Relaxed structures: Y2AuZn

One point defect at a time was put into Y2AuZn: Au-on-Zn antisite; Zn-on-Au antisite. The perfect cell has 32 atoms. Its lattice was held, and the atoms relaxed.

A neutral Au-on-Zn antisite in Y2AuZn (Fm-3m), 32-atom cell, relaxed in r2SCAN (VASP):
{"group": "Fm-3m", "cell": {"a": 14.305}, "sites": [["Au", "4b", 0, 0, 0.5], ["Au", "8c", 0.25, 0.25, 0.25], ["Au", "24e", 0, 0, 0.2445], ["Y", "32f", 0.1243, 0.1243, 0.3757], ["Y", "32f", 0.1256, 0.1256, 0.1256], ["Zn", "4a", 0, 0, 0], ["Zn", "24d", 0, 0.25, 0.25]]}

A neutral Au-on-Zn antisite in Y2AuZn (Fm-3m), 32-atom cell, relaxed in PBEsol (GPAW):
{"group": "Fm-3m", "cell": {"a": 14.151}, "sites": [["Au", "4b", 0, 0, 0.5], ["Au", "8c", 0.25, 0.25, 0.25], ["Au", "24e", 0, 0, 0.2445], ["Y", "32f", 0.1244, 0.1244, 0.3756], ["Y", "32f", 0.1256, 0.1256, 0.1256], ["Zn", "4a", 0, 0, 0], ["Zn", "24d", 0, 0.25, 0.25]]}

A neutral Zn-on-Au antisite in Y2AuZn (Fm-3m), 32-atom cell, relaxed in r2SCAN (VASP):
{"group": "Fm-3m", "cell": {"a": 14.305}, "sites": [["Au", "4b", 0, 0, 0.5], ["Au", "24d", 0, 0.25, 0.25], ["Y", "32f", 0.1248, 0.1248, 0.3752], ["Y", "32f", 0.1251, 0.1251, 0.1251], ["Zn", "4a", 0, 0, 0], ["Zn", "8c", 0.25, 0.25, 0.25], ["Zn", "24e", 0, 0, 0.2471]]}

A neutral Zn-on-Au antisite in Y2AuZn (Fm-3m), 32-atom cell, relaxed in PBEsol (GPAW):
{"group": "Fm-3m", "cell": {"a": 14.151}, "sites": [["Au", "4b", 0, 0, 0.5], ["Au", "24d", 0, 0.25, 0.25], ["Y", "32f", 0.1248, 0.1248, 0.1248], ["Y", "32f", 0.1249, 0.1249, 0.3751], ["Zn", "4a", 0, 0, 0], ["Zn", "8c", 0.25, 0.25, 0.25], ["Zn", "24e", 0, 0, 0.2471]]}
